Relaxed structures: Hg3As2Cl2

One point defect at a time was put into Hg3As2Cl2: Cl vacancy; As vacancy. The perfect cell has 35 atoms. Its lattice was held, and the atoms relaxed.

Hg3As2Cl2 (P-1), relaxed in r2SCAN+D3(BJ):
{"group": "P-1", "cell": {"a": 4.366, "b": 5.973, "c": 8.339, "alpha": 91.31, "beta": 100.93, "gamma": 109.29}, "sites": [["As", "2i", 0.2579, 0.6718, 0.0326], ["Cl", "2i", 0.374, 0.7296, 0.6287], ["Hg", "1a", 0, 0, 0], ["Hg", "2i", 0.2889, 0.6873, 0.3321]]}

Hg3As2Cl2 (P-1), relaxed in rVV10:
{"group": "P-1", "cell": {"a": 4.369, "b": 6.08, "c": 8.368, "alpha": 92.87, "beta": 98.72, "gamma": 108.41}, "sites": [["As", "2i", 0.2639, 0.6672, 0.0282], ["Cl", "2i", 0.3731, 0.7329, 0.6352], ["Hg", "1a", 0, 0, 0], ["Hg", "2i", 0.295, 0.6875, 0.3338]]}

A neutral Cl vacancy in Hg3As2Cl2 (P-1), 35-atom cell, spin-polarized, relaxed in r2SCAN+D3(BJ):
34
Lattice="-2.7328 6.2277 -7.5297 6.7373 0.2286 -8.8142 -4.1832 -5.764 -8.2122" pbc="T T T"
Hg 2.561 -5.477 -16.969
As 2.051 0.382 -16.98
As -0.342 -3.194 -16.839
Hg 1.533 2.839 -16.457
Hg -0.944 -0.747 -16.425
As -3.945 1.589 -16.329
As 1.95 -3.164 -16.091
As -1.513 1.723 -16.032
Hg 4.33 0.072 -14.199
Cl -1.281 -3.978 -13.632
Cl 1.23 -0.132 -13.581
Hg -1.6 1.407 -13.574
Hg -4.045 -2.24 -13.525
Cl 3.817 3.196 -13.497
Hg 0.946 4.914 -13.532
Cl -4.735 0.954 -12.995
Hg 2.005 -3.679 -11.953
Cl 4.487 -0.299 -11.802
Hg -1.145 -4.262 -11.244
Hg 1.363 -0.569 -11.204
Cl -1.486 1.079 -11.169
Cl -3.874 -2.525 -11.112
Hg 4.012 2.867 -11.086
Cl 1.133 4.606 -11.132
Hg -4.585 0.606 -10.605
Hg -2.085 4.241 -10.514
As 1.294 -1.019 -8.759
As 3.73 -0.931 -8.451
Hg -1.758 -2.191 -8.305
Hg 0.777 1.444 -8.249
As -2.204 3.833 -8.076
As -2.259 0.268 -7.821
As 0.225 3.897 -7.758
Cl 0.551 -1.683 -5.39

A neutral Cl vacancy in Hg3As2Cl2 (P-1), 35-atom cell, spin-polarized, relaxed in rVV10:
34
Lattice="-2.8765 6.1055 -7.5069 6.8355 0.0068 -8.8742 -4.2721 -5.8962 -8.4378" pbc="T T T"
Hg -0.265 0.243 -24.597
As 1.978 0.032 -17.15
As -0.286 -3.596 -16.913
Hg -0.995 -1.07 -16.555
Hg 1.452 2.546 -16.592
As -4.109 1.249 -16.453
As -1.633 1.501 -16.261
As 2.007 -3.54 -16.061
Hg 4.354 -0.133 -14.332
Cl -1.574 -4.339 -13.898
Cl 1.19 -0.388 -13.804
Hg -4.169 -2.427 -13.715
Hg -1.646 1.255 -13.722
Cl 3.832 2.968 -13.551
Hg 0.885 4.635 -13.553
Cl -4.801 0.822 -13.221
Hg 1.845 -3.952 -12.781
Cl 4.533 -0.566 -11.885
Hg -1.244 -4.561 -11.463
Hg 1.332 -0.897 -11.371
Cl -1.52 0.889 -11.265
Cl -3.963 -2.659 -11.241
Cl 1.07 4.303 -11.102
Hg 4.096 2.592 -11.041
Hg -4.761 0.487 -10.772
Hg -2.247 4.04 -10.562
As 1.269 -1.277 -8.847
As 3.767 -1.047 -8.556
Hg -1.979 -2.37 -8.432
Hg 0.748 1.262 -8.325
As -2.38 0.207 -7.977
As -2.302 3.633 -8.049
As 0.188 3.781 -7.798
Cl 0.503 -1.774 -5.526

A neutral As vacancy in Hg3As2Cl2 (P-1), 35-atom cell, relaxed in r2SCAN+D3(BJ):
34
Lattice="-2.7328 6.2277 -7.5297 6.7373 0.2286 -8.8142 -4.1832 -5.764 -8.2122" pbc="T T T"
Hg -0.116 0.495 -24.139
Hg 2.123 0.588 -19.249
As 1.978 0.26 -16.79
As -0.573 -3.239 -16.689
Hg 1.488 2.724 -16.315
Hg -1.037 -0.797 -16.201
As -4.011 1.466 -16.131
As -1.589 1.656 -15.787
Hg 1.743 -3.376 -15.481
Hg 4.321 0.038 -13.982
Cl -1.071 -4.09 -13.419
Hg -4.036 -2.437 -13.383
Hg 0.8 4.725 -13.405
Cl 2.664 -2.443 -13.335
Hg -1.664 1.282 -13.339
Cl 1.438 0.993 -13.248
Cl 3.927 3.648 -13.218
Cl -4.669 0.639 -12.828
Cl 4.714 0.055 -11.57
Hg 1.569 -0.293 -11.188
Hg -1.156 -4.408 -11.046
Cl -3.797 -2.727 -10.969
Cl 0.907 4.427 -10.994
Cl -1.554 0.885 -10.945
Hg 3.985 3.025 -10.875
Hg -2.186 4.047 -10.332
As 1.301 -1.148 -8.86
As 3.699 -1.047 -8.316
Hg 0.813 1.296 -8.219
Hg -1.813 -2.319 -8.093
As -2.216 3.557 -7.895
As -2.323 0.136 -7.629
As 0.182 3.726 -7.625
Cl 0.395 -1.862 -5.209

A neutral As vacancy in Hg3As2Cl2 (P-1), 35-atom cell, relaxed in rVV10:
34
Lattice="-2.8765 6.1055 -7.5069 6.8355 0.0068 -8.8742 -4.2721 -5.8962 -8.4378" pbc="T T T"
Hg -0.29 0.025 -24.29
Hg 2.065 0.256 -19.488
As 1.91 -0.07 -16.97
As -0.598 -3.559 -16.853
Hg 1.427 2.457 -16.481
Hg -1.115 -1.053 -16.399
As -4.201 1.132 -16.289
As -1.73 1.466 -16.022
Hg 1.722 -3.654 -15.522
Hg 4.342 -0.27 -14.105
Cl -1.2 -4.327 -13.72
Hg -4.159 -2.65 -13.597
Cl 1.313 0.49 -13.555
Hg -1.752 1.151 -13.501
Hg 0.765 4.477 -13.453
Cl 2.743 -2.923 -13.281
Cl 3.898 3.258 -13.332
Cl -4.789 0.452 -13.074
Cl 4.725 -0.247 -11.632
Hg 1.484 -0.665 -11.357
Hg -1.245 -4.654 -11.291
Cl -3.93 -2.923 -11.119
Cl -1.629 0.746 -11.05
Cl 0.896 4.16 -10.989
Hg 4.074 2.756 -10.894
Hg -2.315 3.903 -10.396
As 1.277 -1.363 -8.91
As 3.747 -1.142 -8.449
Hg -1.938 -2.475 -8.266
Hg 0.775 1.155 -8.309
As -2.317 3.386 -7.901
As -2.43 0.052 -7.757
As 0.129 3.647 -7.678
Cl 0.419 -1.844 -5.35
